Relaxed structures: BiVC2

In BiVC2, every V atom was replaced by Nb or Ta. Each began in the structure of BiVC2, and the atoms and the lattice relaxed within its symmetry.

BiNbC2 (R3m), held on the lattice of BiVC2, relaxed in PBE+D3(BJ) (VASP):
{"group": "R3m", "cell": {"a": 3.35, "c": 20.338}, "sites": [["Bi", "3a", 0, 0, 0.0037], ["C", "3a", 0, 0, 0.3948], ["C", "3a", 0, 0, 0.8567], ["Nb", "3a", 0, 0, 0.4948]]}
